Computed properties of KNaYb2Se4 (P-3m1)

This crystal was modelled from CsYbSe2 (P63/mmc) by replacing Cs by K, then replacing K by Na, then making a 2 + 2 superlattice of Na and K (0001) planes.

How was it computed?
HSE06: hybrid DFT (VASP), gave the structure
r2SCAN: meta-GGA DFT (VASP), relaxed for itself

Computing times, on virtual CPUs of a shared Intel Xeon server
Method | k-points | One run
HSE06 (VASP) | 4×4×1 | 9.6 min on 16 CPUs
r2SCAN (VASP) | 8×8×1 | 5.4 min on 2 CPUs
r2SCAN-L (VASP) | 8×8×1 | 4.7 min on 2 CPUs
revTPSS (VASP) | 8×8×1 | 26 min on 2 CPUs
Hartree-Fock (VASP) | 4×4×1 | 6.1 min on 16 CPUs
One run is the wall time to compute the 16-atom cell from scratch, at fixed geometry with those k-points, plus any analysis of its bands, orbitals and charges, which differs between methods. Semilocal runs correct the energies, forces and stresses of HSE06 (VASP) for a coarse k-mesh, and a single run's time leaves them out.

HSE06: The 4f electrons are frozen in the core as in Yb3+, so there are no 4f levels or moments. r2SCAN: The 4f electrons are frozen in the core as in Yb3+, so there are no 4f levels or moments. The HSE06 k-mesh is coarse, which can put its gap about 0.05 eV off.

Where are the atoms?
The crystal is trigonal (P-3m1). Its primitive cell in POSCAR format:
KNaYb2Se4
1.0
4.0768 0 0
-2.0384 3.5306 0
0 0 29.5342
Se K Na Yb
8 2 2 4
Direct
0.3333 0.6667 0.3026
0.3333 0.6667 0.8028
0.6667 0.3333 0.1974
0.6667 0.3333 0.6972
0.6667 0.3333 0.0418
0.6667 0.3333 0.5636
0.3333 0.6667 0.4582
0.3333 0.6667 0.9364
0.3333 0.6667 0.1196
0.6667 0.3333 0.3804
0.3333 0.6667 0.6304
0.6667 0.3333 0.8696
0 0 0.9892
0 0 0.5108
0 0 0.25
0 0 0.75

What does the calculation predict?
Property | HSE06 | r2SCAN
Band gap (eV) | 2.81 | 2.37
Formation energy (eV/atom) | n/a | −2.000
Volume per atom (Å³) | 26.57 | 26.50
Harmonic-mean electron mass (m_e) | 0.500 | 0.519

In HSE06 the gap is indirect; the valence edge is mainly Se p; the conduction edge is mainly Yb d. Hartree-Fock typically makes a semiconductor's gap 5.9 eV too wide. Hartree-Fock in the program VASP disagrees on the band gap, giving 8.76 eV. The machine-learned potential SevenNet-0 has no result, as it relaxes the crystal to another structure.